Relaxed structures from a DFT study of interstitial H in GeSe2 (I-42d)

They can include metastable forms and reference structures, such as a clean host or a free molecule. Learned potentials proposed many of the starting structures, and made any amorphous part.

A periodic cell (Ge16HSe32, atomic moments summing to 0.7 μB), relaxed in r2SCAN+rVV10:
49
Lattice="-11.5864 0 0 0 -11.5864 0 -5.7932 -5.7932 9.6418" pbc="T T T"
Ge -11.56 -5.759 0.007
Se -4.4 -10.204 1.12
Se -10.144 -4.257 1.15
Se -1.432 -1.338 1.137
Se -7.275 -7.269 1.152
Se -4.419 -4.373 1.25
Se -10.089 -10.096 1.298
Se -1.413 -7.142 1.283
Se -7.335 -1.467 1.275
Ge -5.802 -8.722 2.323
Ge -11.569 -8.644 2.425
Ge -5.857 -2.91 2.432
Ge -11.61 -2.819 2.354
Se -7.202 -10.214 3.529
Se -4.384 -7.256 3.529
Se -13.044 -4.285 3.54
Se -10.169 -13.026 3.633
Se -4.389 -13.029 3.584
Se -13.044 -10.092 3.59
Se -10.098 -7.227 3.646
Se -7.296 -4.337 3.671
Ge -8.679 -8.787 4.703
Ge -2.899 -14.444 4.765
Ge -2.941 -8.669 4.772
Ge -8.77 -14.497 4.866
Se -4.333 -4.321 5.945
Se -13.071 -13.007 6.005
Se -7.295 -13.011 5.999
Se -10.126 -10.124 6.003
Se -4.359 -10.123 5.997
Se -7.238 -7.281 5.968
Se -13.088 -7.224 5.964
Se -10.127 -4.404 6.077
H -7.141 -8.332 7.034
Ge -14.504 -11.563 7.219
Ge -8.741 -11.611 7.229
Ge -14.512 -5.77 7.18
Ge -8.679 -5.695 7.527
Se -13.095 -15.954 8.444
Se -7.028 -15.646 8.445
Se -15.978 -13.013 8.4
Se -10.182 -13.031 8.445
Se -13.042 -10.113 8.403
Se -10.388 -7.343 8.371
Se -15.983 -7.156 8.412
Se -7.361 -10.166 8.525
Ge -17.347 -17.211 9.636
Ge -11.636 -11.573 9.631
Ge -11.69 -5.882 9.626

A periodic cell (Ge16HSe32, atomic moments summing to 0.7 μB), relaxed in r2SCAN+rVV10:
49
Lattice="-11.5864 0 0 0 -11.5864 0 -5.7932 -5.7932 9.6418" pbc="T T T"
Ge -5.723 -11.545 0.025
Se -10.171 -10.115 1.103
Se -4.309 -10.063 1.206
Se -7.234 -7.237 1.182
Se -1.423 -7.205 1.213
Se -10.216 -4.265 1.182
Se -4.374 -4.301 1.167
Se -1.566 -1.394 1.234
Se -7.163 -1.266 1.409
Ge -11.525 -8.676 2.356
Ge -5.792 -8.668 2.413
Ge -11.7 -2.829 2.379
Ge -5.811 -2.941 2.454
Se -10.171 -13.007 3.541
Se -12.997 -10.123 3.529
Se -7.243 -10.084 3.642
Se -10.095 -7.206 3.574
Se -4.333 -7.234 3.605
Se -13.053 -4.33 3.619
Se -7.312 -4.347 3.603
Se -4.395 -13.113 3.723
Ge -14.419 -8.689 4.74
Ge -8.76 -14.451 4.78
Ge -8.659 -8.608 4.829
Ge -14.501 -2.955 4.888
Se -12.898 -7.224 5.821
Se -4.296 -10.148 5.915
Se -7.305 -13 5.967
Se -10.13 -10.048 6.011
Se -10.214 -4.317 5.955
Se -13.049 -13.078 6.061
Se -7.251 -7.132 6.062
Se -4.319 -4.454 6.114
Ge -14.315 -5.881 7.149
Ge -14.482 -11.566 7.2
Ge -8.723 -11.547 7.188
Ge -8.752 -5.691 7.221
Se -15.946 -12.979 8.41
Se -10.141 -13.003 8.405
Se -13.024 -10.135 8.412
Se -7.264 -10.124 8.399
Se -15.544 -7.526 8.417
Se -10.176 -7.206 8.392
Se -13.029 -15.976 8.454
Se -7.462 -15.788 8.487
H -14.546 -7.396 9.519
Ge -5.906 -5.77 9.518
Ge -11.59 -11.582 9.621
Ge -5.817 -11.549 9.614

A periodic cell (Ge16HSe32, charge +1), relaxed in HSE06:
49
Lattice="-11.5864 0 0 0 -11.5864 0 -5.7932 -5.7932 9.6418" pbc="T T T"
Ge -5.78 -11.577 0.002
Ge -5.774 -5.809 0.01
H -9.987 -9.159 0.211
Se -4.348 -10.146 1.214
Se -1.44 -7.28 1.167
Se -7.195 -7.247 1.234
Se -10.147 -4.368 1.187
Se -4.345 -4.358 1.199
Se -7.198 -1.461 1.183
Se -1.424 -1.429 1.214
Se -10.202 -10.193 1.268
Ge -5.773 -8.705 2.426
Ge -11.582 -2.926 2.388
Ge -5.775 -2.905 2.393
Ge -11.646 -8.593 2.524
Se -10.169 -13.06 3.593
Se -4.323 -13.065 3.597
Se -7.22 -10.126 3.639
Se -4.313 -7.284 3.628
Se -10.069 -7.24 3.598
Se -13.035 -4.338 3.587
Se -7.241 -4.31 3.598
Se -13.003 -10.125 3.66
Ge -8.678 -14.46 4.794
Ge -8.663 -8.701 4.845
Ge -2.891 -2.913 4.802
Ge -14.491 -8.711 4.863
Se -13.028 -13.086 6.023
Se -7.262 -13.019 6.006
Se -4.313 -10.2 6.03
Se -10.122 -10.124 6.032
Se -13.021 -7.294 6.049
Se -7.246 -7.216 6.007
Se -4.306 -4.38 6.003
Se -10.118 -4.317 5.999
Ge -14.446 -11.635 7.222
Ge -8.699 -11.59 7.222
Ge -14.439 -5.8 7.199
Ge -8.698 -5.774 7.186
Se -13.034 -15.948 8.436
Se -7.206 -15.94 8.381
Se -16.014 -13.02 8.358
Se -10.127 -13.024 8.434
Se -7.256 -10.162 8.434
Se -15.861 -7.251 8.43
Se -10.114 -7.189 8.427
Se -13.043 -10.199 8.452
Ge -5.843 -5.893 9.508
Ge -5.808 -11.578 9.632

A periodic cell (Ge16HSe32, net moment 1 μB), relaxed in HSE06:
49
Lattice="-11.5864 0 0 0 -11.5864 0 -5.7932 -5.7932 9.6418" pbc="T T T"
Ge -11.635 -0.14 0.099
Se -9.949 -9.72 1.075
Se -1.612 -1.739 1.075
Se -4.374 -10.182 1.194
Se -7.218 -7.281 1.169
Se -1.396 -7.264 1.154
Se -10.179 -4.399 1.188
Se -4.351 -4.355 1.158
Se -7.221 -1.501 1.155
H -9.652 -10.713 2.123
Ge -5.787 -8.714 2.386
Ge -11.699 -2.998 2.351
Ge -5.795 -2.936 2.377
Ge -11.511 -8.532 2.469
Se -10.243 -13.112 3.526
Se -12.922 -10.112 3.514
Se -7.288 -4.347 3.541
Se -4.366 -13.125 3.632
Se -4.288 -7.309 3.554
Se -7.217 -10.094 3.673
Se -13.037 -4.427 3.674
Se -10.134 -7.156 3.78
Ge -8.729 -2.905 4.737
Ge -14.426 -8.741 4.756
Ge -2.919 -2.982 4.821
Ge -8.67 -8.66 4.873
Se -7.288 -13.043 5.912
Se -4.269 -10.212 5.919
Se -13.046 -13.113 5.991
Se -10.122 -10.15 6
Se -13.037 -7.294 5.988
Se -4.349 -4.405 6.045
Se -10.12 -4.34 5.998
Se -7.232 -7.239 6.068
Ge -14.452 -11.641 7.176
Ge -8.703 -11.634 7.17
Ge -14.521 -5.9 7.215
Ge -8.667 -5.752 7.224
Se -16.001 -13.023 8.314
Se -13.055 -16.028 8.382
Se -10.125 -13.048 8.416
Se -13.044 -10.213 8.417
Se -7.263 -10.192 8.354
Se -15.931 -7.32 8.418
Se -10.122 -7.207 8.393
Se -7.213 -15.991 8.459
Ge -11.573 -11.618 9.624
Ge -5.801 -11.582 9.574
Ge -11.592 -5.824 9.616

A periodic cell (Ge16HSe32, charge -1), relaxed in HSE06:
49
Lattice="-11.5864 0 0 0 -11.5864 0 -5.7932 -5.7932 9.6418" pbc="T T T"
Ge -11.445 -11.472 0.39
Se -9.872 -9.682 1.003
Se -7.29 -7.316 1.115
Se -1.77 -1.812 1.141
Se -4.386 -10.152 1.203
Se -1.38 -7.196 1.189
Se -4.445 -4.422 1.218
Se -10.226 -4.339 1.157
Se -7.234 -1.468 1.166
H -2.696 -2.997 1.252
Ge -11.409 -8.571 2.339
Ge -5.816 -8.682 2.373
Ge -11.769 -3.024 2.389
Ge -5.842 -2.916 2.405
Se -12.91 -10.084 3.42
Se -10.273 -13.117 3.478
Se -4.292 -7.26 3.49
Se -7.32 -4.341 3.561
Se -4.416 -13.124 3.676
Se -7.222 -10.056 3.674
Se -10.138 -7.146 3.737
Se -13.037 -4.451 3.775
Ge -2.807 -8.697 4.657
Ge -8.793 -2.91 4.745
Ge -8.674 -8.611 4.863
Ge -2.933 -2.966 4.851
Se -7.351 -12.997 5.863
Se -4.271 -10.11 5.852
Se -13.038 -7.27 5.935
Se -13.072 -13.036 5.958
Se -10.143 -10.098 5.987
Se -7.219 -7.244 6.111
Se -10.089 -4.382 6.062
Se -4.345 -4.368 6.096
Ge -14.488 -11.549 7.121
Ge -8.74 -11.594 7.152
Ge -14.498 -5.879 7.23
Ge -8.562 -5.701 7.323
Se -12.985 -16.005 8.336
Se -15.942 -12.971 8.296
Se -7.232 -10.186 8.29
Se -10.144 -13.02 8.409
Se -13.059 -10.158 8.39
Se -10.083 -7.182 8.426
Se -7.103 -15.906 8.478
Se -15.878 -7.14 8.575
Ge -5.801 -11.581 9.55
Ge -11.657 -11.632 9.59
Ge -11.583 -5.808 9.619

A periodic cell (Ge16HSe32, net moment 1 μB), relaxed in HSE06:
49
Lattice="-11.5864 0 0 0 -11.5864 0 -5.7932 -5.7932 9.6418" pbc="T T T"
Ge -0.102 -5.728 0.013
H -9.73 -9.561 0.211
Se -9.948 -10.582 1.246
Se -4.374 -10.131 1.194
Se -7.21 -7.229 1.201
Se -4.365 -4.354 1.201
Se -10.176 -4.33 1.182
Se -7.193 -1.456 1.197
Se -1.391 -1.468 1.21
Se -1.587 -7.01 1.281
Ge -11.614 -8.557 2.321
Ge -5.794 -8.682 2.407
Ge -11.584 -2.93 2.44
Ge -5.771 -2.896 2.412
Se -4.317 -13.05 3.604
Se -13.021 -10.09 3.553
Se -7.277 -10.064 3.616
Se -4.339 -7.285 3.63
Se -7.247 -4.305 3.606
Se -10.191 -13.061 3.678
Se -10.152 -7.142 3.658
Se -13.035 -4.335 3.657
Ge -14.481 -14.479 4.838
Ge -8.656 -14.449 4.832
Ge -2.889 -8.753 4.793
Ge -8.729 -8.601 4.8
Se -7.251 -12.99 6.029
Se -4.335 -10.188 6.012
Se -10.127 -10.114 5.97
Se -13.033 -7.29 5.966
Se -7.249 -7.224 6.031
Se -4.309 -4.371 6.02
Se -13.077 -13.055 6.091
Se -10.062 -4.29 6.09
Ge -8.701 -11.53 7.204
Ge -14.457 -5.86 7.166
Ge -14.519 -11.608 7.268
Ge -8.638 -5.765 7.252
Se -15.924 -7.378 8.234
Se -13.014 -16 8.364
Se -10.149 -12.973 8.392
Se -7.246 -10.079 8.362
Se -7.13 -15.982 8.488
Se -16.031 -12.994 8.47
Se -13.083 -10.155 8.457
Se -10.078 -7.203 8.452
Ge -5.725 -5.988 9.524
Ge -11.594 -11.57 9.623
Ge -11.571 -5.798 9.628

A periodic cell (Ge16HSe32, charge +1), relaxed in DD-RSH-CAM:
49
Lattice="-11.5864 0 0 0 -11.5864 0 -5.7932 -5.7932 9.6418" pbc="T T T"
Ge -5.773 -5.808 0.002
H -9.992 -9.154 0.212
Se -4.364 -10.146 1.213
Se -1.443 -7.281 1.168
Se -7.18 -7.246 1.235
Se -10.148 -4.368 1.189
Se -4.358 -4.358 1.202
Se -7.183 -1.459 1.181
Se -1.411 -1.426 1.211
Se -10.209 -10.185 1.261
Ge -5.772 -8.704 2.437
Ge -11.583 -2.928 2.388
Ge -5.777 -2.904 2.401
Ge -11.646 -8.591 2.523
Se -10.172 -13.062 3.589
Se -4.322 -13.065 3.596
Se -7.219 -10.13 3.639
Se -4.31 -7.284 3.633
Se -10.07 -7.244 3.6
Se -13.035 -4.337 3.587
Se -7.243 -4.314 3.598
Se -12.999 -10.121 3.658
Ge -8.678 -14.458 4.786
Ge -8.66 -8.702 4.84
Ge -2.891 -2.914 4.798
Ge -14.491 -8.715 4.862
Se -13.034 -13.089 6.021
Se -7.274 -13.018 6.006
Se -4.309 -10.202 6.03
Se -10.116 -10.122 6.028
Se -7.258 -7.214 6.009
Se -4.296 -4.38 6.006
Se -10.104 -4.316 5.999
Se -13.032 -7.295 6.05
Ge -14.445 -11.638 7.221
Ge -8.702 -11.587 7.223
Ge -14.44 -5.801 7.207
Ge -8.697 -5.772 7.195
Se -13.036 -15.944 8.435
Se -7.205 -15.936 8.383
Se -16.014 -13.016 8.361
Se -10.124 -13.024 8.434
Se -13.047 -10.202 8.45
Se -7.252 -10.174 8.437
Se -15.861 -7.253 8.431
Se -10.113 -7.194 8.425
Ge -5.839 -5.889 9.502
Ge -11.572 -17.369 9.632
Ge -5.807 -11.582 9.64

A periodic cell (Ge16HSe32, net moment 1 μB), relaxed in DD-RSH-CAM:
49
Lattice="-11.5864 0 0 0 -11.5864 0 -5.7932 -5.7932 9.6418" pbc="T T T"
Ge -11.639 -0.137 0.106
Se -9.949 -9.732 1.084
Se -1.612 -1.743 1.074
Se -4.383 -10.182 1.195
Se -7.211 -7.282 1.169
Se -1.392 -7.265 1.153
Se -10.188 -4.398 1.186
Se -4.357 -4.355 1.157
Se -7.215 -1.5 1.15
H -9.649 -10.715 2.11
Ge -5.789 -8.713 2.39
Ge -11.701 -2.995 2.351
Ge -5.794 -2.933 2.375
Ge -11.511 -8.534 2.467
Se -10.242 -13.109 3.519
Se -12.921 -10.108 3.514
Se -7.285 -4.342 3.54
Se -4.365 -13.129 3.633
Se -4.289 -7.311 3.555
Se -7.218 -10.093 3.673
Se -13.036 -4.422 3.673
Se -10.134 -7.163 3.779
Ge -8.729 -2.902 4.729
Ge -14.427 -8.741 4.755
Ge -2.918 -2.982 4.82
Ge -8.669 -8.661 4.873
Se -7.298 -13.043 5.912
Se -4.263 -10.212 5.921
Se -13.057 -13.111 5.994
Se -10.115 -10.151 5.999
Se -13.045 -7.295 5.989
Se -4.343 -4.405 6.042
Se -10.11 -4.338 5.994
Se -7.24 -7.236 6.069
Ge -14.456 -11.641 7.182
Ge -8.704 -11.635 7.173
Ge -14.521 -5.896 7.216
Ge -8.667 -5.749 7.227
Se -15.997 -13.027 8.323
Se -13.053 -16.028 8.382
Se -10.126 -13.047 8.418
Se -13.044 -10.217 8.418
Se -7.263 -10.198 8.355
Se -15.932 -7.306 8.423
Se -10.119 -7.206 8.393
Se -7.209 -15.994 8.46
Ge -11.572 -11.619 9.622
Ge -5.801 -11.586 9.572
Ge -11.59 -5.824 9.611

A periodic cell (Ge16HSe32, charge -1), relaxed in DD-RSH-CAM:
49
Lattice="-11.5864 0 0 0 -11.5864 0 -5.7932 -5.7932 9.6418" pbc="T T T"
Ge -11.446 -11.476 0.386
Se -9.882 -9.683 1.004
Se -7.279 -7.317 1.114
Se -1.767 -1.818 1.142
Se -4.397 -10.153 1.203
Se -1.371 -7.196 1.188
Se -4.453 -4.42 1.216
Se -10.237 -4.341 1.157
H -2.692 -2.993 1.248
Se -7.224 -1.468 1.166
Ge -11.41 -8.571 2.345
Ge -5.815 -8.681 2.379
Ge -11.767 -3.02 2.392
Ge -5.843 -2.918 2.409
Se -12.909 -10.084 3.421
Se -10.273 -13.115 3.481
Se -4.292 -7.258 3.491
Se -7.321 -4.341 3.561
Se -4.414 -13.125 3.673
Se -7.222 -10.056 3.674
Se -10.139 -7.145 3.737
Se -13.037 -4.449 3.771
Ge -2.807 -8.697 4.651
Ge -8.793 -2.91 4.741
Ge -2.933 -2.966 4.845
Ge -8.675 -8.61 4.857
Se -7.361 -12.998 5.866
Se -4.261 -10.111 5.852
Se -13.049 -7.27 5.935
Se -13.082 -13.038 5.96
Se -10.132 -10.097 5.987
Se -7.229 -7.244 6.111
Se -10.08 -4.382 6.061
Se -4.335 -4.368 6.095
Ge -14.488 -11.549 7.127
Ge -8.739 -11.592 7.158
Ge -14.496 -5.877 7.235
Ge -8.563 -5.702 7.327
Se -12.986 -16.002 8.338
Se -15.943 -12.972 8.295
Se -7.234 -10.182 8.293
Se -10.145 -13.019 8.409
Se -13.058 -10.159 8.391
Se -10.081 -7.183 8.428
Se -7.104 -15.909 8.478
Se -15.877 -7.141 8.575
Ge -5.801 -11.581 9.543
Ge -11.656 -11.631 9.586
Ge -11.584 -5.809 9.613

A periodic cell (Ge16HSe32, net moment 1 μB), relaxed in DD-RSH-CAM:
49
Lattice="-11.5864 0 0 0 -11.5864 0 -5.7932 -5.7932 9.6418" pbc="T T T"
Ge -0.099 -5.723 0.017
H -9.716 -9.573 0.213
Se -4.373 -10.13 1.194
Se -7.215 -7.228 1.199
Se -4.365 -4.354 1.202
Se -10.173 -4.327 1.183
Se -7.196 -1.457 1.198
Se -1.395 -1.473 1.212
Se -9.953 -10.592 1.259
Se -1.583 -7.001 1.284
Ge -11.618 -8.549 2.316
Ge -5.796 -8.679 2.398
Ge -11.584 -2.931 2.435
Ge -5.772 -2.896 2.405
Se -13.015 -10.082 3.548
Se -4.317 -13.064 3.605
Se -7.277 -10.052 3.612
Se -4.34 -7.297 3.631
Se -7.246 -4.292 3.608
Se -10.192 -13.075 3.683
Se -10.156 -7.152 3.66
Se -13.035 -4.321 3.661
Ge -14.481 -14.479 4.848
Ge -8.657 -14.45 4.843
Ge -2.882 -8.753 4.794
Ge -8.731 -8.604 4.804
Se -7.25 -12.988 6.029
Se -4.331 -10.191 6.001
Se -10.132 -10.112 5.969
Se -13.029 -7.288 5.962
Se -7.254 -7.224 6.029
Se -4.311 -4.373 6.018
Se -13.077 -13.051 6.091
Se -10.065 -4.29 6.094
Ge -8.702 -11.527 7.195
Ge -14.456 -5.862 7.155
Ge -8.636 -5.763 7.248
Ge -14.522 -11.608 7.262
Se -15.929 -7.365 8.227
Se -13.014 -16.014 8.364
Se -10.149 -12.959 8.391
Se -7.245 -10.088 8.359
Se -7.125 -15.995 8.491
Se -16.033 -12.984 8.47
Se -13.083 -10.168 8.456
Se -10.08 -7.189 8.451
Ge -17.311 -5.993 9.535
Ge -11.594 -11.57 9.631
Ge -11.572 -5.798 9.637

A periodic cell (Ge16HSe32, net moment 1 μB), relaxed in HSE06:
49
Lattice="-11.5864 0 0 0 -11.5864 0 -5.7932 -5.7932 9.6418" pbc="T T T"
Ge -11.536 -11.419 0.095
Se -9.991 -9.832 1.083
Se -7.231 -7.23 1.15
Se -1.634 -1.875 1.064
Se -4.383 -10.094 1.174
Se -1.416 -7.186 1.183
Se -10.207 -4.335 1.16
Se -4.384 -4.311 1.178
Se -7.217 -1.409 1.18
H -1.955 -12.487 2.128
Ge -11.483 -8.572 2.36
Ge -5.794 -8.639 2.385
Ge -5.803 -2.863 2.387
Ge -11.668 -3.058 2.476
Se -10.247 -13.072 3.518
Se -12.92 -10.068 3.523
Se -4.283 -7.239 3.542
Se -7.217 -10.045 3.633
Se -7.276 -4.284 3.561
Se -4.361 -13.074 3.665
Se -10.132 -7.15 3.674
Se -13.044 -4.444 3.781
Ge -2.851 -8.691 4.733
Ge -8.734 -14.439 4.755
Ge -8.672 -8.605 4.818
Ge -2.921 -2.933 4.862
Se -7.328 -12.943 5.91
Se -4.302 -10.121 5.917
Se -13.07 -13.023 5.997
Se -10.131 -10.059 5.986
Se -13.063 -7.264 6.005
Se -10.127 -4.296 5.992
Se -7.253 -7.189 6.056
Se -4.354 -4.357 6.059
Ge -14.477 -11.537 7.173
Ge -8.724 -11.523 7.177
Ge -14.503 -5.825 7.231
Ge -8.65 -5.679 7.223
Se -7.163 -10.15 8.31
Se -13.024 -15.957 8.376
Se -7.225 -15.833 8.396
Se -15.907 -12.992 8.353
Se -10.119 -12.965 8.414
Se -13.045 -10.128 8.414
Se -10.103 -7.148 8.393
Se -15.944 -7.161 8.488
Ge -11.581 -17.349 9.611
Ge -11.596 -11.557 9.614
Ge -5.787 -11.599 9.566

A periodic cell (Ge16HSe32, net moment 1 μB), relaxed in DD-RSH-CAM:
49
Lattice="-11.5864 0 0 0 -11.5864 0 -5.7932 -5.7932 9.6418" pbc="T T T"
Ge -11.541 -11.419 0.103
Se -9.989 -9.827 1.073
Se -1.64 -1.874 1.071
Se -4.38 -10.098 1.171
Se -7.231 -7.228 1.154
Se -1.408 -7.187 1.184
Se -10.199 -4.338 1.163
Se -4.381 -4.316 1.179
Se -7.212 -1.41 1.188
H -1.959 -12.473 2.122
Ge -11.483 -8.581 2.354
Ge -5.794 -8.644 2.377
Ge -5.8 -2.868 2.385
Ge -11.669 -3.061 2.47
Se -10.248 -13.077 3.51
Se -12.92 -10.064 3.53
Se -4.288 -7.244 3.534
Se -7.218 -10.034 3.637
Se -7.279 -4.269 3.569
Se -4.358 -13.078 3.655
Se -10.138 -7.158 3.665
Se -13.049 -4.432 3.785
Ge -2.853 -8.686 4.729
Ge -8.739 -14.432 4.764
Ge -8.676 -8.601 4.82
Ge -2.926 -2.928 4.87
Se -7.319 -12.945 5.91
Se -4.291 -10.118 5.921
Se -13.063 -13.029 5.998
Se -10.125 -10.062 5.987
Se -13.055 -7.268 5.995
Se -7.245 -7.193 6.05
Se -10.115 -4.301 6.007
Se -4.353 -4.359 6.062
Ge -14.473 -11.544 7.17
Ge -8.722 -11.53 7.173
Ge -14.504 -5.836 7.222
Ge -8.646 -5.694 7.224
Se -7.17 -10.154 8.308
Se -13.032 -15.967 8.368
Se -7.224 -15.84 8.392
Se -15.911 -12.979 8.359
Se -10.121 -12.953 8.42
Se -13.048 -10.132 8.409
Se -10.115 -7.141 8.396
Se -15.95 -7.15 8.493
Ge -11.588 -17.346 9.614
Ge -11.602 -11.554 9.618
Ge -5.79 -11.591 9.572
